Trigonal ZnRhCl6 from first principles

ZnRhCl6 was modelled from ZnRhF6 (R-3) by replacing F by Cl.

Structure relaxed by PBEsol in the program Quantum ESPRESSO. Relaxed separately: the machine-learned potential SevenNet-l3i5.

Computing times, on virtual CPUs of a shared Intel Xeon server
Method | k-points | One run
PBEsol (Quantum ESPRESSO) | 7×7×7 | 2.3 min on 8 CPUs
r2SCAN (VASP) | 7×7×7 | not given
TM (VASP) | 7×7×7 | not given
SevenNet-l3i5 | n/a | under 1 s on 1 CPU
PBEsol+DMFT (w2dynamics) | 8×8×8 | not given
One run is the wall time to compute the 8-atom cell from scratch, at fixed geometry with those k-points, plus any analysis of its bands, orbitals and charges, which differs between methods. DMFT's k-points and times are for primitive cells, which can have fewer atoms, and one run covers its bands and all the iterations of its loop.

The density of states is a broadened average over interpolated bands, and can be 20% or more from the value at the Fermi level itself.

The crystal is trigonal (R-3). Its primitive cell in POSCAR format:
ZnRhCl6
1.0
2.9588 1.7082 5.2948
-2.9588 1.7082 5.2948
0 -3.4165 5.2948
Cl Zn Rh
6 1 1
Direct
0.0912 0.426 0.7364
0.9088 0.574 0.2636
0.426 0.7364 0.0912
0.574 0.2636 0.9088
0.7364 0.0912 0.426
0.2636 0.9088 0.574
0 0 0
0.5 0.5 0.5

Property | PBEsol | SevenNet-l3i5
Formation energy (eV/atom) | −0.706 | −0.652
Volume per atom (Å³) | 20.07 | 21.49
Bulk modulus (GPa) | n/a | 32
Density of states at E_F (states/eV per atom) | 0.69 | n/a

It has no band gap in PBEsol, and the states at the Fermi level are mainly Cl p and Rh d. The hybrid HSE06 in the program VASP has no result, as it failed a test of convergence. Dynamical mean-field theory (PBEsol+DMFT in w2dynamics; U = 4.5 eV and J = 0.67 eV on Rh d; a static U of 4 eV on Cl p) describes the paramagnet at 600 K. Such results depend on U and J, and some true Mott insulators stay metals. The paramagnet is a Fermi liquid. It has a mass enhancement of 1.2 and no large unscreened d moment.

At 0 K, SevenNet-l3i5 finds no imaginary vibration in a supercell of 64 atoms.